Relaxed structures: Na2MgPb

In Na2MgPb, every Na atom was replaced by Li or Ag. Each began in the structure of Na2MgPb, and the atoms and the lattice relaxed within its symmetry.

Na2MgPb (P63/mmc), relaxed in LAK (VASP):
{"group": "P6_3/mmc", "cell": {"a": 5.176, "c": 10.213}, "sites": [["Mg", "2b", 0, 0, 0.25], ["Na", "4f", "1/3", "2/3", 0.5803], ["Pb", "2c", "1/3", "2/3", 0.25]]}

Na2MgPb (P63/mmc), relaxed in PBEsol (SIESTA):
{"group": "P6_3/mmc", "cell": {"a": 5.129, "c": 10.054}, "sites": [["Mg", "2b", 0, 0, 0.25], ["Na", "4f", "1/3", "2/3", 0.5791], ["Pb", "2c", "1/3", "2/3", 0.25]]}

Li2MgPb (P63/mmc), relaxed in PBEsol (SIESTA):
{"group": "P6_3/mmc", "cell": {"a": 4.906, "c": 8.689}, "sites": [["Li", "4f", "1/3", "2/3", 0.5814], ["Mg", "2b", 0, 0, 0.25], ["Pb", "2c", "1/3", "2/3", 0.25]]}

Ag2MgPb (P63/mmc), unstable to distortion according to a learned potential, relaxed in PBE (VASP):
{"group": "P6_3/mmc", "cell": {"a": 4.987, "c": 8.637}, "sites": [["Ag", "4f", "1/3", "2/3", 0.5858], ["Mg", "2b", 0, 0, 0.25], ["Pb", "2c", "1/3", "2/3", 0.25]]}

Ag2MgPb (P63/mmc), unstable to distortion according to a learned potential, relaxed in LAK (VASP):
{"group": "P6_3/mmc", "cell": {"a": 5.032, "c": 9.015}, "sites": [["Ag", "4f", "1/3", "2/3", 0.5839], ["Mg", "2b", 0, 0, 0.25], ["Pb", "2c", "1/3", "2/3", 0.25]]}

Ag2MgPb (P63/mmc), unstable to distortion according to a learned potential, relaxed in PBEsol (SIESTA):
{"group": "P6_3/mmc", "cell": {"a": 4.915, "c": 8.459}, "sites": [["Ag", "4f", "1/3", "2/3", 0.5848], ["Mg", "2b", 0, 0, 0.25], ["Pb", "2c", "1/3", "2/3", 0.25]]}
